Relaxed structures: RbZnP

In RbZnP, every Rb atom was replaced by Na, K or Cs. Each began in the structure of RbZnP, and the atoms and the lattice relaxed within its symmetry.

RbZnP (P-6m2), relaxed in HSE06 (our DFT code):
{"group": "P-6m2", "cell": {"a": 4.108, "c": 5.46}, "sites": [["P", "1f", "2/3", "1/3", 0.5], ["Rb", "1a", 0, 0, 0], ["Zn", "1d", "1/3", "2/3", 0.5]]}

RbZnP (P-6m2), relaxed in PBEsol (VASP):
{"group": "P-6m2", "cell": {"a": 4.058, "c": 5.361}, "sites": [["P", "1f", "2/3", "1/3", 0.5], ["Rb", "1a", 0, 0, 0], ["Zn", "1d", "1/3", "2/3", 0.5]]}

RbZnP (P-6m2), relaxed in BEEF-vdW (VASP):
{"group": "P-6m2", "cell": {"a": 4.155, "c": 5.529}, "sites": [["P", "1f", "2/3", "1/3", 0.5], ["Rb", "1a", 0, 0, 0], ["Zn", "1d", "1/3", "2/3", 0.5]]}

RbZnP (P-6m2), relaxed in LDA (Quantum ESPRESSO):
{"group": "P-6m2", "cell": {"a": 4.007, "c": 5.246}, "sites": [["P", "1f", "2/3", "1/3", 0.5], ["Rb", "1a", 0, 0, 0], ["Zn", "1d", "1/3", "2/3", 0.5]]}

RbZnP (P-6m2), relaxed in r2SCAN+D3(BJ)+SOC (our DFT code):
{"group": "P-6m2", "cell": {"a": 4.056, "c": 5.376}, "sites": [["P", "1f", "2/3", "1/3", 0.5], ["Rb", "1a", 0, 0, 0], ["Zn", "1d", "1/3", "2/3", 0.5]]}

RbZnP (P-6m2), relaxed in r2SCAN0+SOC (our DFT code):
{"group": "P-6m2", "cell": {"a": 4.081, "c": 5.432}, "sites": [["P", "1f", "2/3", "1/3", 0.5], ["Rb", "1a", 0, 0, 0], ["Zn", "1d", "1/3", "2/3", 0.5]]}

RbZnP (P-6m2), relaxed in optB88-vdW (SIESTA):
{"group": "P-6m2", "cell": {"a": 4.133, "c": 5.311}, "sites": [["P", "1f", "2/3", "1/3", 0.5], ["Rb", "1a", 0, 0, 0], ["Zn", "1d", "1/3", "2/3", 0.5]]}

NaZnP (P-6m2), relaxed in HSE06 (our DFT code):
{"group": "P-6m2", "cell": {"a": 4.016, "c": 4.525}, "sites": [["Na", "1a", 0, 0, 0], ["P", "1f", "2/3", "1/3", 0.5], ["Zn", "1d", "1/3", "2/3", 0.5]]}

NaZnP (P-6m2), relaxed in PBEsol (VASP):
{"group": "P-6m2", "cell": {"a": 3.975, "c": 4.47}, "sites": [["Na", "1a", 0, 0, 0], ["P", "1f", "2/3", "1/3", 0.5], ["Zn", "1d", "1/3", "2/3", 0.5]]}

NaZnP (P-6m2), relaxed in BEEF-vdW (VASP):
{"group": "P-6m2", "cell": {"a": 4.046, "c": 4.51}, "sites": [["Na", "1a", 0, 0, 0], ["P", "1f", "2/3", "1/3", 0.5], ["Zn", "1d", "1/3", "2/3", 0.5]]}

NaZnP (P-6m2), relaxed in r2SCAN+D3(BJ)+SOC (our DFT code):
{"group": "P-6m2", "cell": {"a": 3.966, "c": 4.4}, "sites": [["Na", "1a", 0, 0, 0], ["P", "1f", "2/3", "1/3", 0.5], ["Zn", "1d", "1/3", "2/3", 0.5]]}

NaZnP (P-6m2), relaxed in r2SCAN0+SOC (our DFT code):
{"group": "P-6m2", "cell": {"a": 3.992, "c": 4.489}, "sites": [["Na", "1a", 0, 0, 0], ["P", "1f", "2/3", "1/3", 0.5], ["Zn", "1d", "1/3", "2/3", 0.5]]}

NaZnP (P-6m2), relaxed in optB88-vdW (SIESTA):
{"group": "P-6m2", "cell": {"a": 4.041, "c": 4.417}, "sites": [["Na", "1a", 0, 0, 0], ["P", "1f", "2/3", "1/3", 0.5], ["Zn", "1d", "1/3", "2/3", 0.5]]}

KZnP (P-6m2), relaxed in HSE06 (our DFT code):
{"group": "P-6m2", "cell": {"a": 4.082, "c": 5.156}, "sites": [["K", "1a", 0, 0, 0], ["P", "1f", "2/3", "1/3", 0.5], ["Zn", "1d", "1/3", "2/3", 0.5]]}

KZnP (P-6m2), relaxed in BEEF-vdW (VASP):
{"group": "P-6m2", "cell": {"a": 4.126, "c": 5.209}, "sites": [["K", "1a", 0, 0, 0], ["P", "1f", "2/3", "1/3", 0.5], ["Zn", "1d", "1/3", "2/3", 0.5]]}

KZnP (P-6m2), relaxed in r2SCAN+D3(BJ)+SOC (our DFT code):
{"group": "P-6m2", "cell": {"a": 4.032, "c": 5.043}, "sites": [["K", "1a", 0, 0, 0], ["P", "1f", "2/3", "1/3", 0.5], ["Zn", "1d", "1/3", "2/3", 0.5]]}

KZnP (P-6m2), relaxed in r2SCAN0+SOC (our DFT code):
{"group": "P-6m2", "cell": {"a": 4.057, "c": 5.117}, "sites": [["K", "1a", 0, 0, 0], ["P", "1f", "2/3", "1/3", 0.5], ["Zn", "1d", "1/3", "2/3", 0.5]]}

KZnP (P-6m2), relaxed in optB88-vdW (SIESTA):
{"group": "P-6m2", "cell": {"a": 4.109, "c": 5.005}, "sites": [["K", "1a", 0, 0, 0], ["P", "1f", "2/3", "1/3", 0.5], ["Zn", "1d", "1/3", "2/3", 0.5]]}

CsZnP (P-6m2), relaxed in HSE06 (our DFT code):
{"group": "P-6m2", "cell": {"a": 4.129, "c": 5.824}, "sites": [["Cs", "1a", 0, 0, 0], ["P", "1f", "2/3", "1/3", 0.5], ["Zn", "1d", "1/3", "2/3", 0.5]]}

CsZnP (P-6m2), relaxed in PBEsol (VASP):
{"group": "P-6m2", "cell": {"a": 4.073, "c": 5.708}, "sites": [["Cs", "1a", 0, 0, 0], ["P", "1f", "2/3", "1/3", 0.5], ["Zn", "1d", "1/3", "2/3", 0.5]]}

CsZnP (P-6m2), relaxed in BEEF-vdW (VASP):
{"group": "P-6m2", "cell": {"a": 4.179, "c": 5.887}, "sites": [["Cs", "1a", 0, 0, 0], ["P", "1f", "2/3", "1/3", 0.5], ["Zn", "1d", "1/3", "2/3", 0.5]]}

CsZnP (P-6m2), relaxed in LDA (Quantum ESPRESSO):
{"group": "P-6m2", "cell": {"a": 4.016, "c": 5.612}, "sites": [["Cs", "1a", 0, 0, 0], ["P", "1f", "2/3", "1/3", 0.5], ["Zn", "1d", "1/3", "2/3", 0.5]]}

CsZnP (P-6m2), relaxed in r2SCAN+D3(BJ)+SOC (our DFT code):
{"group": "P-6m2", "cell": {"a": 4.073, "c": 5.78}, "sites": [["Cs", "1a", 0, 0, 0], ["P", "1f", "2/3", "1/3", 0.5], ["Zn", "1d", "1/3", "2/3", 0.5]]}

CsZnP (P-6m2), relaxed in r2SCAN0+SOC (our DFT code):
{"group": "P-6m2", "cell": {"a": 4.098, "c": 5.821}, "sites": [["Cs", "1a", 0, 0, 0], ["P", "1f", "2/3", "1/3", 0.5], ["Zn", "1d", "1/3", "2/3", 0.5]]}

CsZnP (P-6m2), relaxed in optB88-vdW (SIESTA):
{"group": "P-6m2", "cell": {"a": 4.149, "c": 5.677}, "sites": [["Cs", "1a", 0, 0, 0], ["P", "1f", "2/3", "1/3", 0.5], ["Zn", "1d", "1/3", "2/3", 0.5]]}

KZnP (P-6m2), held on the lattice of RbZnP, relaxed in HSE06 (our DFT code):
{"group": "P-6m2", "cell": {"a": 4.108, "c": 5.46}, "sites": [["K", "1a", 0, 0, 0], ["P", "1f", "2/3", "1/3", 0.5], ["Zn", "1d", "1/3", "2/3", 0.5]]}

KZnP (P-6m2), held on the lattice of RbZnP, relaxed in PBEsol (VASP):
{"group": "P-6m2", "cell": {"a": 4.057, "c": 5.361}, "sites": [["K", "1a", 0, 0, 0], ["P", "1f", "2/3", "1/3", 0.5], ["Zn", "1d", "1/3", "2/3", 0.5]]}

KZnP (P-6m2), held on the lattice of RbZnP, relaxed in r2SCAN (our DFT code):
{"group": "P-6m2", "cell": {"a": 4.077, "c": 5.442}, "sites": [["K", "1a", 0, 0, 0], ["P", "1f", "2/3", "1/3", 0.5], ["Zn", "1d", "1/3", "2/3", 0.5]]}

KZnP (P-6m2), held on the lattice of RbZnP, relaxed in BEEF-vdW (VASP):
{"group": "P-6m2", "cell": {"a": 4.155, "c": 5.529}, "sites": [["K", "1a", 0, 0, 0], ["P", "1f", "2/3", "1/3", 0.5], ["Zn", "1d", "1/3", "2/3", 0.5]]}

KZnP (P-6m2), held on the lattice of RbZnP, relaxed in r2SCAN+D3(BJ)+SOC (our DFT code):
{"group": "P-6m2", "cell": {"a": 4.056, "c": 5.377}, "sites": [["K", "1a", 0, 0, 0], ["P", "1f", "2/3", "1/3", 0.5], ["Zn", "1d", "1/3", "2/3", 0.5]]}

KZnP (P-6m2), held on the lattice of RbZnP, relaxed in r2SCAN0+SOC (our DFT code):
{"group": "P-6m2", "cell": {"a": 4.081, "c": 5.432}, "sites": [["K", "1a", 0, 0, 0], ["P", "1f", "2/3", "1/3", 0.5], ["Zn", "1d", "1/3", "2/3", 0.5]]}

KZnP (P-6m2), held on the lattice of RbZnP, relaxed in optB88-vdW (SIESTA):
{"group": "P-6m2", "cell": {"a": 4.133, "c": 5.31}, "sites": [["K", "1a", 0, 0, 0], ["P", "1f", "2/3", "1/3", 0.5], ["Zn", "1d", "1/3", "2/3", 0.5]]}
